Relaxed structures: CrTiCN

A uniaxial stress strained CrTiCN along [010]. Positive strain is tensile. Indices refer to the conventional cell of the ordered crystal (Cm). On the hexagonal axes of the simpler crystal in which C and N aren't told apart, [010] is of the type <11-20>. The atoms and the rest of the lattice relaxed, so that the only stress is the imposed one.

CrTiCN (Cm), spin-polarized, relaxed in PBE (VASP):
{"group": "Cm", "cell": {"a": 5.129, "b": 3.022, "c": 5.108, "beta": 109.94}, "sites": [["C", "2a", 0.2542, 0.5, 0.2598], ["Cr", "2a", 0.4959, 0, 0.49], ["N", "2a", 0.2493, 0, 0.7479], ["Ti", "2a", 0.0005, 0, 0.0023]]}

CrTiCN (Cm), spin-polarized, relaxed in LAK (VASP):
{"group": "Cm", "cell": {"a": 5.228, "b": 3.043, "c": 5.194, "beta": 109.87}, "sites": [["C", "2a", 0.2489, 0, 0.749], ["Cr", "2a", 0.0012, 0.5, 0.5062], ["N", "2a", 0.2489, 0.5, 0.2489], ["Ti", "2a", 0.0009, 0, 0.9959]]}

CrTiCN (Cm), +1.2% uniaxial strain along [010], spin-polarized, relaxed in PBE (VASP):
{"group": "Cm", "cell": {"a": 5.117, "b": 3.058, "c": 5.095, "beta": 110.02}, "sites": [["C", "2a", 0.2542, 0.5, 0.2598], ["Cr", "2a", 0.4958, 0, 0.4901], ["N", "2a", 0.2492, 0, 0.7479], ["Ti", "2a", 0.0007, 0, 0.0023]]}

CrTiCN (Cm), +2.4% uniaxial strain along [010], spin-polarized, relaxed in PBE (VASP):
{"group": "Cm", "cell": {"a": 5.105, "b": 3.094, "c": 5.083, "beta": 110.08}, "sites": [["C", "2a", 0.2542, 0.5, 0.2597], ["Cr", "2a", 0.4956, 0, 0.4902], ["N", "2a", 0.2492, 0, 0.7478], ["Ti", "2a", 0.0011, 0, 0.0023]]}

CrTiCN (Cm), +2.4% uniaxial strain along [010], spin-polarized, relaxed in LAK (VASP):
{"group": "Cm", "cell": {"a": 5.203, "b": 3.116, "c": 5.169, "beta": 109.93}, "sites": [["C", "2a", 0.2509, 0.5, 0.2508], ["Cr", "2a", 0.4979, 0, 0.4941], ["N", "2a", 0.2501, 0, 0.7507], ["Ti", "2a", 0.001, 0, 0.0043]]}

CrTiCN (Cm), +3.6% uniaxial strain along [010], spin-polarized, relaxed in PBE (VASP):
{"group": "Cm", "cell": {"a": 5.095, "b": 3.131, "c": 5.072, "beta": 110.14}, "sites": [["C", "2a", 0.2459, 0, 0.7402], ["Cr", "2a", 0.0044, 0.5, 0.5099], ["N", "2a", 0.251, 0.5, 0.2521], ["Ti", "2a", 0.4987, 0.5, 0.9978]]}

CrTiCN (Cm), +3.6% uniaxial strain along [010], spin-polarized, relaxed in LAK (VASP):
{"group": "Cm", "cell": {"a": 5.189, "b": 3.153, "c": 5.157, "beta": 109.91}, "sites": [["C", "2a", 0.2492, 0, 0.7493], ["Cr", "2a", 0.0029, 0.5, 0.5057], ["N", "2a", 0.2504, 0.5, 0.2495], ["Ti", "2a", 0.4976, 0.5, 0.9954]]}

CrTiCN (Cm), +3.6% uniaxial strain along [010], other dimensions held, spin-polarized, relaxed in PBE (VASP):
{"group": "Cm", "cell": {"a": 5.129, "b": 3.131, "c": 5.108, "beta": 109.94}, "sites": [["C", "2a", 0.246, 0, 0.7406], ["Cr", "2a", 0.0052, 0.5, 0.5102], ["N", "2a", 0.2505, 0.5, 0.2515], ["Ti", "2a", 0.4983, 0.5, 0.9977]]}

CrTiCN (Cm), +3.6% uniaxial strain along [010], other dimensions held, spin-polarized, relaxed in LAK (VASP):
{"group": "Cm", "cell": {"a": 5.228, "b": 3.153, "c": 5.193, "beta": 109.87}, "sites": [["C", "2a", 0.2492, 0, 0.75], ["Cr", "2a", 0.0018, 0.5, 0.506], ["N", "2a", 0.2495, 0.5, 0.2488], ["Ti", "2a", 0.4996, 0.5, 0.9953]]}
